Ti2RhAu3 (P4mm)

Ti2RhAu3 was modelled from Hf2RhAu3 (P4mm) by replacing Hf by Ti.

VASP relaxed the cell in r2SCAN, with PBE PAW potentials (Ti_sv, Rh_pv, Au), a 450 eV cutoff, Gaussian smearing of 0.1 eV. A copy was also relaxed with the machine-learned potential PET-OMat-S and rMS-RPBEl (VASP).

Computing times, on virtual CPUs of a shared AMD EPYC server
Method | k-points | One run
r2SCAN (VASP) | 11×11×5 | not given
r2SCAN (GPAW) | 11×11×5 | 1.7 min on 6 CPUs
rMS-RPBEl (VASP) | 11×11×5 | not given
r2SCAN+rVV10 (VASP) | 11×11×5 | not given
PET-OMat-S | n/a | under 1 s on 1 CPU
One run is the wall time to compute the 6-atom cell from scratch, at fixed geometry with those k-points, plus any analysis of its bands, orbitals and charges, which differs between methods.

rMS-RPBEl is a regularised meta-GGA “made simple”, meant for molecules on metals. The density of states is a broadened average over interpolated bands, and can be 20% or more from the value at the Fermi level itself.

The crystal is tetragonal, P4mm (No. 99), with a = 3.365 Å, c = 8.606 Å. Its sites are Rh 1a (0, 0, 0.335); Ti 1a (0, 0, 0.000), 1b (1/2, 1/2, 0.477); Au 1a (0, 0, 0.654), 1b (1/2, 1/2, 0.158), 1b (1/2, 1/2, 0.834).

At 0 K, PET-OMat-S finds no imaginary vibration in a supercell of 24 atoms.

Method | Formation energy (eV/atom) | Volume per atom (Å³) | Bulk modulus (GPa) | Density of states within 0.4 eV of E_F (states/eV per atom)
r2SCAN | −0.559 | 16.24 | n/a | 0.63
PET-OMat-S | −0.529 | 16.53 | 159 | n/a
rMS-RPBEl | −0.605 | 16.11 | n/a | 0.60

It has no band gap in r2SCAN, and the states at the Fermi level are mainly Ti d and Rh d.